Relaxed structures: TiPd3

In TiPd3, every Pd atom was replaced by Ni, Cu or Au. Each began in the structure of TiPd3, and the atoms and the lattice relaxed within its symmetry.

TiAu3 (Pm-3m), spin-polarized, relaxed in LDA:
{"group": "Pm-3m", "cell": {"a": 4.041}, "sites": [["Au", "3c", 0, 0.5, 0.5], ["Ti", "1a", 0, 0, 0]]}

TiCu3 (Pm-3m), held on the lattice of TiPd3, spin-polarized, relaxed in LDA:
{"group": "Pm-3m", "cell": {"a": 3.833}, "sites": [["Cu", "3c", 0, 0.5, 0.5], ["Ti", "1a", 0, 0, 0]]}
